Relaxed structures: BeHgZn2S4

In BeHgZn2S4, every Zn atom was replaced by Mg or Cd. Each began in the structure of BeHgZn2S4, and the atoms and the lattice relaxed within its symmetry.

BeHgZn2S4 (R3m), relaxed in LDA (VASP):
{"group": "R3m", "cell": {"a": 3.729, "c": 37.46}, "sites": [["Be", "3a", 0, 0, 0.2542], ["Hg", "3a", 0, 0, 0.5065], ["S", "3a", 0, 0, 0.0581], ["S", "3a", 0, 0, 0.3092], ["S", "3a", 0, 0, 0.5722], ["S", "3a", 0, 0, 0.8065], ["Zn", "3a", 0, 0, 0.7461], ["Zn", "3a", 0, 0, 0.9973]]}

BeHgZn2S4 (R3m), relaxed in r2SCAN-L (VASP):
{"group": "R3m", "cell": {"a": 3.783, "c": 38.217}, "sites": [["Be", "3a", 0, 0, 0.2549], ["Hg", "3a", 0, 0, 0.5067], ["S", "3a", 0, 0, 0.0576], ["S", "3a", 0, 0, 0.3091], ["S", "3a", 0, 0, 0.5726], ["S", "3a", 0, 0, 0.8059], ["Zn", "3a", 0, 0, 0.7458], ["Zn", "3a", 0, 0, 0.9972]]}

BeHgZn2S4 (R3m), relaxed in r2SCAN+rVV10+SOC (our DFT code):
{"group": "R3m", "cell": {"a": 3.764, "c": 37.89}, "sites": [["Be", "3a", 0, 0, 0.7457], ["Hg", "3a", 0, 0, 0.4935], ["S", "3a", 0, 0, 0.1933], ["S", "3a", 0, 0, 0.4282], ["S", "3a", 0, 0, 0.6909], ["S", "3a", 0, 0, 0.9419], ["Zn", "3a", 0, 0, 0.0026], ["Zn", "3a", 0, 0, 0.2537]]}

BeHgZn2S4 (R3m), relaxed in B3LYP (our DFT code):
{"group": "R3m", "cell": {"a": 3.859, "c": 38.525}, "sites": [["Be", "3a", 0, 0, 0.2548], ["Hg", "3a", 0, 0, 0.506], ["S", "3a", 0, 0, 0.0581], ["S", "3a", 0, 0, 0.3088], ["S", "3a", 0, 0, 0.5719], ["S", "3a", 0, 0, 0.8071], ["Zn", "3a", 0, 0, 0.7463], ["Zn", "3a", 0, 0, 0.9971]]}

BeHgMg2S4 (R3m), relaxed in r2SCAN (our DFT code):
{"group": "R3m", "cell": {"a": 3.885, "c": 39.106}, "sites": [["Be", "3a", 0, 0, 0.7468], ["Hg", "3a", 0, 0, 0.4928], ["Mg", "3a", 0, 0, 0.004], ["Mg", "3a", 0, 0, 0.2517], ["S", "3a", 0, 0, 0.1899], ["S", "3a", 0, 0, 0.4289], ["S", "3a", 0, 0, 0.6938], ["S", "3a", 0, 0, 0.9421]]}

BeHgMg2S4 (R3m), relaxed in PBEsol (our DFT code):
{"group": "R3m", "cell": {"a": 3.866, "c": 38.929}, "sites": [["Be", "3a", 0, 0, 0.7475], ["Hg", "3a", 0, 0, 0.4927], ["Mg", "3a", 0, 0, 0.0041], ["Mg", "3a", 0, 0, 0.2513], ["S", "3a", 0, 0, 0.1892], ["S", "3a", 0, 0, 0.4289], ["S", "3a", 0, 0, 0.6943], ["S", "3a", 0, 0, 0.942]]}

BeHgMg2S4 (R3m), relaxed in LDA (VASP):
{"group": "R3m", "cell": {"a": 3.832, "c": 38.663}, "sites": [["Be", "3a", 0, 0, 0.2525], ["Hg", "3a", 0, 0, 0.5074], ["Mg", "3a", 0, 0, 0.7486], ["Mg", "3a", 0, 0, 0.9959], ["S", "3a", 0, 0, 0.058], ["S", "3a", 0, 0, 0.3057], ["S", "3a", 0, 0, 0.5712], ["S", "3a", 0, 0, 0.8106]]}

BeHgMg2S4 (R3m), relaxed in r2SCAN-L (VASP):
{"group": "R3m", "cell": {"a": 3.869, "c": 39.165}, "sites": [["Be", "3a", 0, 0, 0.2538], ["Hg", "3a", 0, 0, 0.5074], ["Mg", "3a", 0, 0, 0.7476], ["Mg", "3a", 0, 0, 0.9961], ["S", "3a", 0, 0, 0.0576], ["S", "3a", 0, 0, 0.3066], ["S", "3a", 0, 0, 0.5719], ["S", "3a", 0, 0, 0.809]]}

BeHgMg2S4 (R3m), relaxed in r2SCAN+rVV10+SOC (our DFT code):
{"group": "R3m", "cell": {"a": 3.865, "c": 38.995}, "sites": [["Be", "3a", 0, 0, 0.2528], ["Hg", "3a", 0, 0, 0.5073], ["Mg", "3a", 0, 0, 0.7485], ["Mg", "3a", 0, 0, 0.9961], ["S", "3a", 0, 0, 0.058], ["S", "3a", 0, 0, 0.306], ["S", "3a", 0, 0, 0.5709], ["S", "3a", 0, 0, 0.8103]]}

BeHgMg2S4 (R3m), relaxed in HSE06 (our DFT code):
{"group": "R3m", "cell": {"a": 3.888, "c": 38.986}, "sites": [["Be", "3a", 0, 0, 0.2531], ["Hg", "3a", 0, 0, 0.5069], ["Mg", "3a", 0, 0, 0.7484], ["Mg", "3a", 0, 0, 0.9959], ["S", "3a", 0, 0, 0.0581], ["S", "3a", 0, 0, 0.3062], ["S", "3a", 0, 0, 0.5711], ["S", "3a", 0, 0, 0.8105]]}

BeHgMg2S4 (R3m), relaxed in B3LYP (our DFT code):
{"group": "R3m", "cell": {"a": 3.937, "c": 39.301}, "sites": [["Be", "3a", 0, 0, 0.7461], ["Hg", "3a", 0, 0, 0.4934], ["Mg", "3a", 0, 0, 0.0041], ["Mg", "3a", 0, 0, 0.2522], ["S", "3a", 0, 0, 0.1903], ["S", "3a", 0, 0, 0.4286], ["S", "3a", 0, 0, 0.6933], ["S", "3a", 0, 0, 0.942]]}

BeHgCd2S4 (R3m), unstable to distortion according to a learned potential, relaxed in PBEsol (our DFT code):
{"group": "R3m", "cell": {"a": 3.931, "c": 39.585}, "sites": [["Be", "3a", 0, 0, 0.7487], ["Cd", "3a", 0, 0, 0.0047], ["Cd", "3a", 0, 0, 0.2494], ["Hg", "3a", 0, 0, 0.4922], ["S", "3a", 0, 0, 0.1868], ["S", "3a", 0, 0, 0.4293], ["S", "3a", 0, 0, 0.6969], ["S", "3a", 0, 0, 0.9421]]}

BeHgCd2S4 (R3m), unstable to distortion according to a learned potential, relaxed in LDA (VASP):
{"group": "R3m", "cell": {"a": 3.9, "c": 39.317}, "sites": [["Be", "3a", 0, 0, 0.7488], ["Cd", "3a", 0, 0, 0.0046], ["Cd", "3a", 0, 0, 0.2494], ["Hg", "3a", 0, 0, 0.4921], ["S", "3a", 0, 0, 0.1869], ["S", "3a", 0, 0, 0.4291], ["S", "3a", 0, 0, 0.6969], ["S", "3a", 0, 0, 0.9421]]}

BeHgCd2S4 (R3m), unstable to distortion according to a learned potential, relaxed in r2SCAN-L (VASP):
{"group": "R3m", "cell": {"a": 3.963, "c": 40.302}, "sites": [["Be", "3a", 0, 0, 0.7481], ["Cd", "3a", 0, 0, 0.0047], ["Cd", "3a", 0, 0, 0.2494], ["Hg", "3a", 0, 0, 0.4916], ["S", "3a", 0, 0, 0.1874], ["S", "3a", 0, 0, 0.4289], ["S", "3a", 0, 0, 0.6973], ["S", "3a", 0, 0, 0.9426]]}

BeHgCd2S4 (R3m), unstable to distortion according to a learned potential, relaxed in r2SCAN+rVV10+SOC (our DFT code):
{"group": "R3m", "cell": {"a": 3.932, "c": 39.895}, "sites": [["Be", "3a", 0, 0, 0.7486], ["Cd", "3a", 0, 0, 0.0045], ["Cd", "3a", 0, 0, 0.2491], ["Hg", "3a", 0, 0, 0.492], ["S", "3a", 0, 0, 0.1868], ["S", "3a", 0, 0, 0.4296], ["S", "3a", 0, 0, 0.6971], ["S", "3a", 0, 0, 0.9423]]}

BeHgCd2S4 (R3m), unstable to distortion according to a learned potential, relaxed in HSE06 (our DFT code):
{"group": "R3m", "cell": {"a": 3.971, "c": 39.846}, "sites": [["Be", "3a", 0, 0, 0.7483], ["Cd", "3a", 0, 0, 0.0048], ["Cd", "3a", 0, 0, 0.2494], ["Hg", "3a", 0, 0, 0.4925], ["S", "3a", 0, 0, 0.1866], ["S", "3a", 0, 0, 0.4295], ["S", "3a", 0, 0, 0.6968], ["S", "3a", 0, 0, 0.942]]}

BeHgCd2S4 (R3m), unstable to distortion according to a learned potential, relaxed in B3LYP (our DFT code):
{"group": "R3m", "cell": {"a": 4.04, "c": 40.315}, "sites": [["Be", "3a", 0, 0, 0.2523], ["Cd", "3a", 0, 0, 0.7502], ["Cd", "3a", 0, 0, 0.995], ["Hg", "3a", 0, 0, 0.5073], ["S", "3a", 0, 0, 0.058], ["S", "3a", 0, 0, 0.3033], ["S", "3a", 0, 0, 0.5707], ["S", "3a", 0, 0, 0.8131]]}

BeHgCd2S4 (R3m), held on the lattice of BeHgZn2S4, relaxed in r2SCAN (our DFT code):
{"group": "R3m", "cell": {"a": 3.784, "c": 38.045}, "sites": [["Be", "3a", 0, 0, 0.7498], ["Cd", "3a", 0, 0, 0.0048], ["Cd", "3a", 0, 0, 0.2491], ["Hg", "3a", 0, 0, 0.491], ["S", "3a", 0, 0, 0.1869], ["S", "3a", 0, 0, 0.4282], ["S", "3a", 0, 0, 0.6977], ["S", "3a", 0, 0, 0.9425]]}

BeHgCd2S4 (R3m), held on the lattice of BeHgZn2S4, relaxed in PBEsol (our DFT code):
{"group": "R3m", "cell": {"a": 3.761, "c": 37.73}, "sites": [["Be", "3a", 0, 0, 0.2497], ["Cd", "3a", 0, 0, 0.7509], ["Cd", "3a", 0, 0, 0.9951], ["Hg", "3a", 0, 0, 0.5091], ["S", "3a", 0, 0, 0.0576], ["S", "3a", 0, 0, 0.3022], ["S", "3a", 0, 0, 0.5721], ["S", "3a", 0, 0, 0.8133]]}

BeHgCd2S4 (R3m), held on the lattice of BeHgZn2S4, relaxed in LDA (VASP):
{"group": "R3m", "cell": {"a": 3.728, "c": 37.461}, "sites": [["Be", "3a", 0, 0, 0.7505], ["Cd", "3a", 0, 0, 0.0049], ["Cd", "3a", 0, 0, 0.2491], ["Hg", "3a", 0, 0, 0.4907], ["S", "3a", 0, 0, 0.1868], ["S", "3a", 0, 0, 0.4275], ["S", "3a", 0, 0, 0.698], ["S", "3a", 0, 0, 0.9425]]}

BeHgCd2S4 (R3m), held on the lattice of BeHgZn2S4, relaxed in r2SCAN-L (VASP):
{"group": "R3m", "cell": {"a": 3.783, "c": 38.218}, "sites": [["Be", "3a", 0, 0, 0.7498], ["Cd", "3a", 0, 0, 0.0049], ["Cd", "3a", 0, 0, 0.2491], ["Hg", "3a", 0, 0, 0.4905], ["S", "3a", 0, 0, 0.1871], ["S", "3a", 0, 0, 0.4277], ["S", "3a", 0, 0, 0.6981], ["S", "3a", 0, 0, 0.9428]]}

BeHgCd2S4 (R3m), held on the lattice of BeHgZn2S4, relaxed in r2SCAN+rVV10+SOC (our DFT code):
{"group": "R3m", "cell": {"a": 3.763, "c": 37.89}, "sites": [["Be", "3a", 0, 0, 0.7501], ["Cd", "3a", 0, 0, 0.0047], ["Cd", "3a", 0, 0, 0.2489], ["Hg", "3a", 0, 0, 0.4909], ["S", "3a", 0, 0, 0.1867], ["S", "3a", 0, 0, 0.4283], ["S", "3a", 0, 0, 0.6979], ["S", "3a", 0, 0, 0.9425]]}

BeHgCd2S4 (R3m), held on the lattice of BeHgZn2S4, relaxed in HSE06 (our DFT code):
{"group": "R3m", "cell": {"a": 3.802, "c": 38.041}, "sites": [["Be", "3a", 0, 0, 0.2502], ["Cd", "3a", 0, 0, 0.7508], ["Cd", "3a", 0, 0, 0.9951], ["Hg", "3a", 0, 0, 0.5086], ["S", "3a", 0, 0, 0.0577], ["S", "3a", 0, 0, 0.3024], ["S", "3a", 0, 0, 0.5717], ["S", "3a", 0, 0, 0.8135]]}

BeHgCd2S4 (R3m), held on the lattice of BeHgZn2S4, relaxed in B3LYP (our DFT code):
{"group": "R3m", "cell": {"a": 3.858, "c": 38.529}, "sites": [["Be", "3a", 0, 0, 0.2509], ["Cd", "3a", 0, 0, 0.7505], ["Cd", "3a", 0, 0, 0.9951], ["Hg", "3a", 0, 0, 0.5084], ["S", "3a", 0, 0, 0.0577], ["S", "3a", 0, 0, 0.3026], ["S", "3a", 0, 0, 0.5717], ["S", "3a", 0, 0, 0.8131]]}
